Relaxed structures: PdNiGe2

Films of PdNiGe2 with (010) faces were cut to different thicknesses. Each has the bulk's composition, and bare surfaces. Indices refer to the conventional cell of the ordered crystal (P21/m). The in-plane lattice was held at the bulk's, and all atoms relaxed.

The (010) surface of PdNiGe2 (P21/m), 3.5 Å film, relaxed in PBEsol (GPAW):
8
Lattice="5.9892 0 0 -0.029 5.524 0 0 0 14.7553" pbc="T T F"
Ge 2.976 4.201 5.909
Ge 5.978 1.126 6.424
Ni 1.755 0.005 7.366
Pd 1.562 2.765 7.382
Pd 4.398 2.759 7.373
Ni 4.205 5.519 7.389
Ge -0.018 4.398 8.331
Ge 2.984 1.323 8.846

The (010) surface of PdNiGe2 (P21/m), 5.3 Å film, relaxed in PBEsol (GPAW):
12
Lattice="5.9892 0 0 -0.029 5.524 0 0 0 16.5105" pbc="T T F"
Pd 1.825 2.691 6.539
Ge 5.57 1.596 6.579
Ge 3.325 4.649 6.593
Ni 1.127 5.469 6.873
Ni 4.877 0.017 8.255
Ge 2.578 1.065 8.255
Pd 4.159 2.846 8.255
Ge 0.453 3.776 8.255
Ni 1.127 5.469 9.638
Ge 5.57 1.596 9.932
Ge 3.325 4.649 9.917
Pd 1.825 2.691 9.972

The (010) surface of PdNiGe2 (P21/m), 7.0 Å film, relaxed in PBEsol (GPAW):
16
Lattice="5.9892 0 0 -0.029 5.524 0 0 0 18.2658" pbc="T T F"
Ge 5.534 1.64 6.497
Ge 3.319 4.678 6.536
Pd 1.785 2.71 6.603
Ni 1.105 5.494 6.786
Ni 4.838 0.049 8.2
Pd 4.146 2.82 8.18
Ge 2.489 1.005 8.309
Ge 0.462 3.893 8.301
Ge 5.498 1.631 9.965
Ge 3.471 4.519 9.956
Pd 1.814 2.704 10.086
Ni 1.122 5.475 10.066
Ni 4.855 0.03 11.479
Ge 2.642 0.846 11.73
Pd 4.175 2.814 11.662
Ge 0.426 3.884 11.769
